Relaxed structures: HfPtS4

Sheets with different numbers of (100) layers were taken from layered HfPtS4, stacked as in the bulk. Indices refer to the conventional cell of the ordered crystal (P2/m). On the hexagonal axes of the simpler crystal in which Hf and Pt aren't told apart, (100) is of the type {0001}. Each sheet stands free in vacuum, and its atoms and in-plane lattice relaxed.

A sheet of HfPtS4 (P2/m), 1 layer, unstable to distortion according to a learned potential, relaxed in PBE+D3(BJ) (VASP):
6
Lattice="3.5784 0 0 0 5.8792 0 0 0 15.9746" pbc="T T F"
S 1.789 1.011 6.501
S 0 3.76 6.585
Hf 0 0 7.987
Pt 1.789 2.94 7.987
S 0 2.12 9.389
S 1.789 4.869 9.474

A sheet of HfPtS4 (P2/m), 2 layers, relaxed in PBE+D3(BJ) (VASP):
12
Lattice="3.5686 0 0 0 5.865 0 0 0 21.6056" pbc="T T F"
S 0 3.824 6.485
S 1.784 1.059 6.676
Pt 1.784 3.071 7.983
Hf 0 5.701 8.064
S 0 2.157 9.281
S 1.784 4.922 9.633
S 1.784 1.169 11.972
S 0 3.933 12.325
Hf 0 0.389 13.542
Pt 1.784 3.02 13.623
S 1.784 5.032 14.93
S 0 2.266 15.12
